Monoclinic Co3Au3Sn2 from first principles

Co3Au3Sn2 was built from Co3Au3In2 (Pm; itself made from Au3In by substitution) by replacing In by Sn.

The geometry is from PBEsol (420 eV cutoff) under symmetry constraints. Single-point runs followed with the hybrid HSE06.

Computing times, on virtual CPUs of a shared AMD EPYC server
Method | k-points | One run
PBEsol | 7×6×3 | 3.7 min on 6 CPUs
HSE06 | 7×6×3 | 16 min on 16 CPUs
PBEsol+DMFT (w2dynamics) | 8×6×6 | not given
One run is the wall time to compute the 16-atom cell from scratch, at fixed geometry with those k-points, plus any analysis of its bands, orbitals and charges, which differs between methods. DMFT's k-points and times are for primitive cells, which can have fewer atoms, and one run covers its bands and all the iterations of its loop.

HSE06 tends to make a metal's bands too wide and its moments too large, so a GGA is often nearer to measurement. The density of states is a broadened average over interpolated bands, and can be 20% or more from the value at the Fermi level itself. Bulk Co3Au3Sn2 was computed with one antiparallel order, which can lower its symmetry. At its relaxed geometry under PBEsol, the parallel order ends within 15 meV per magnetic atom, so the true order is left open.

The crystal is monoclinic, Pm (No. 6), with a = 5.331 Å, b = 4.256 Å, c = 5.491 Å, β = 91.4°. Its sites are Co 1b (0.655, 1/2, 0.017), 1b (0.221, 1/2, 0.738), 1a (0.788, 0, 0.276); Sn 1b (0.664, 1/2, 0.526), 1a (0.393, 0, 0.976); Au 1a (0.286, 0, 0.464), 1a (0.895, 0, 0.800), 1b (0.098, 1/2, 0.204).

Property | Method and value
Formation energy (eV/atom) | PBEsol gives 0.115
Volume per atom (Å³) | PBEsol gives 15.57
Density of states within 0.4 eV of E_F (states/eV per atom) | PBEsol gives 1.00, HSE06 gives 0.28

It has no band gap in PBEsol, and the states at the Fermi level are mainly Co d. It has none in HSE06 either. r2SCAN in a DFT program has no result, as its relaxation didn't settle in 14 steps. The machine-learned potential MACE-MPA-0 has no result, as it relaxes the crystal to another structure. Dynamical mean-field theory (PBEsol+DMFT in w2dynamics; U = 7.3 eV and J = 0.88 eV on Co d) describes the paramagnet at 600 K. Such results depend on U and J. The paramagnet is a Fermi liquid. It has a mass enhancement of 2.1 and no large unscreened d moment.

In PBEsol it is unstable against its elements.